Relaxed structures: Cs2MnBr6

The outermost plane of Cs on both faces of a (111) film of Cs2MnBr6 was replaced by K, Rb or Tl. The film has 18 atoms in its cell. They relaxed, at the in-plane lattice that an earlier step gave it.

A (111) film of Cs2MnBr6, about 12 Å thick (on the ordered crystal's own axes), spin-polarized, relaxed in PBEsol:
18
Lattice="7.4503 0 0 -3.7252 6.4522 0 0 0 22.1239" pbc="T T F"
Cs 0 0 6.64
Br -1.72 3.308 6.611
Br 1.72 3.308 6.611
Br 0 6.287 6.611
Mn 0 4.301 7.999
Br 0 2.321 9.427
Br -1.715 5.292 9.427
Br 1.715 5.292 9.427
Cs 3.725 2.151 9.53
Cs 0 4.301 12.593
Br 2.01 1.161 12.697
Br 5.44 1.161 12.697
Br 3.725 4.131 12.697
Mn 3.725 2.151 14.125
Cs 0 0 15.483
Br 3.725 0.165 15.513
Br 2.005 3.144 15.513
Br 5.445 3.144 15.513

A (111) film of Cs2MnBr6, about 12 Å thick (on the ordered crystal's own axes), spin-polarized, relaxed in r2SCAN:
18
Lattice="7.4503 0 0 -3.7252 6.4522 0 0 0 22.1239" pbc="T T F"
Cs 0 0 6.447
Br -1.74 3.297 6.495
Br 1.74 3.297 6.495
Br 0 6.31 6.495
Mn 0 4.301 7.906
Br 0 2.298 9.351
Br -1.735 5.303 9.351
Br 1.735 5.303 9.351
Cs 3.725 2.151 9.524
Cs 0 4.301 12.599
Br 1.99 1.149 12.773
Br 5.46 1.149 12.773
Br 3.725 4.154 12.773
Mn 3.725 2.151 14.218
Br 3.725 0.142 15.629
Br 1.986 3.155 15.629
Br 5.465 3.155 15.629
Cs 0 0 15.677

A (111) film of Cs2MnBr6, about 12 Å thick (on the ordered crystal's own axes), with K for the outermost Cs, spin-polarized, relaxed in PBEsol:
18
Lattice="7.4503 0 0 -3.7252 6.4522 0 0 0 21.9023" pbc="T T F"
Br -1.72 3.308 6.504
Br 1.72 3.308 6.504
Br 0 6.288 6.504
K 0 0 6.89
Mn 0 4.301 7.872
Br 0 2.315 9.312
Br -1.721 5.295 9.312
Br 1.721 5.295 9.312
Cs 3.725 2.151 9.42
Cs 0 4.301 12.482
Br 2.005 1.157 12.59
Br 5.446 1.157 12.59
Br 3.725 4.137 12.59
Mn 3.725 2.151 14.03
K 0 0 15.012
Br 3.725 0.165 15.399
Br 2.005 3.144 15.399
Br 5.445 3.144 15.399

A (111) film of Cs2MnBr6, about 12 Å thick (on the ordered crystal's own axes), with K for the outermost Cs, spin-polarized, relaxed in r2SCAN:
18
Lattice="7.4503 0 0 -3.7252 6.4522 0 0 0 21.9023" pbc="T T F"
Br -1.739 3.297 6.388
Br 1.739 3.297 6.388
Br 0 6.31 6.388
K 0 0 6.737
Mn 0 4.301 7.78
Br 0 2.29 9.237
Br -1.742 5.307 9.237
Br 1.742 5.307 9.237
Cs 3.725 2.151 9.413
Cs 0 4.301 12.489
Br 1.984 1.145 12.665
Br 5.467 1.145 12.665
Br 3.725 4.162 12.665
Mn 3.725 2.151 14.122
K 0 0 15.165
Br 3.725 0.143 15.514
Br 1.986 3.155 15.514
Br 5.464 3.155 15.514

A (111) film of Cs2MnBr6, about 12 Å thick (on the ordered crystal's own axes), with Rb for the outermost Cs, spin-polarized, relaxed in PBEsol:
18
Lattice="7.4503 0 0 -3.7252 6.4522 0 0 0 21.9023" pbc="T T F"
Br -1.72 3.308 6.501
Br 1.72 3.308 6.501
Br 0 6.288 6.501
Rb 0 0 6.718
Mn 0 4.301 7.881
Br 0 2.318 9.314
Br -1.717 5.293 9.314
Br 1.717 5.293 9.314
Cs 3.725 2.151 9.42
Cs 0 4.301 12.482
Br 2.008 1.159 12.588
Br 5.443 1.159 12.588
Br 3.725 4.134 12.588
Mn 3.725 2.151 14.021
Rb 0 0 15.184
Br 3.725 0.164 15.401
Br 2.005 3.144 15.401
Br 5.445 3.144 15.401

A (111) film of Cs2MnBr6, about 12 Å thick (on the ordered crystal's own axes), with Rb for the outermost Cs, spin-polarized, relaxed in r2SCAN:
18
Lattice="7.4503 0 0 -3.7252 6.4522 0 0 0 21.9023" pbc="T T F"
Br -1.739 3.297 6.385
Br 1.739 3.297 6.385
Br 0 6.31 6.385
Rb 0 0 6.556
Mn 0 4.301 7.787
Br 0 2.295 9.239
Br -1.738 5.305 9.239
Br 1.738 5.305 9.239
Cs 3.725 2.151 9.413
Cs 0 4.301 12.49
Br 1.987 1.147 12.663
Br 5.463 1.147 12.663
Br 3.725 4.157 12.663
Mn 3.725 2.151 14.115
Rb 0 0 15.346
Br 3.725 0.142 15.517
Br 1.986 3.155 15.517
Br 5.465 3.155 15.517

A (111) film of Cs2MnBr6, about 12 Å thick (on the ordered crystal's own axes), with Tl for the outermost Cs, spin-polarized, relaxed in PBEsol:
18
Lattice="7.4503 0 0 -3.7252 6.4522 0 0 0 21.9023" pbc="T T F"
Br -1.716 3.311 6.51
Br 1.716 3.311 6.51
Br 0 6.282 6.51
Tl 0 0 7.033
Mn 0 4.301 7.848
Br 0 2.308 9.311
Br -1.726 5.298 9.311
Br 1.726 5.298 9.311
Cs 3.725 2.151 9.392
Cs 0 4.301 12.51
Br 1.999 1.154 12.591
Br 5.451 1.154 12.591
Br 3.725 4.144 12.591
Mn 3.725 2.151 14.054
Tl 0 0 14.869
Br 3.725 0.17 15.393
Br 2.01 3.141 15.393
Br 5.441 3.141 15.393

A (111) film of Cs2MnBr6, about 12 Å thick (on the ordered crystal's own axes), with Tl for the outermost Cs, spin-polarized, relaxed in r2SCAN:
18
Lattice="7.4503 0 0 -3.7252 6.4522 0 0 0 21.9023" pbc="T T F"
Br -1.734 3.3 6.395
Br 1.734 3.3 6.395
Br 0 6.304 6.395
Tl 0 0 6.818
Mn 0 4.301 7.766
Br 0 2.284 9.239
Br -1.747 5.31 9.239
Br 1.747 5.31 9.239
Cs 3.725 2.151 9.392
Cs 0 4.301 12.51
Br 1.978 1.142 12.663
Br 5.472 1.142 12.663
Br 3.725 4.168 12.663
Mn 3.725 2.151 14.136
Tl 0 0 15.084
Br 3.725 0.148 15.508
Br 1.991 3.152 15.508
Br 5.459 3.152 15.508
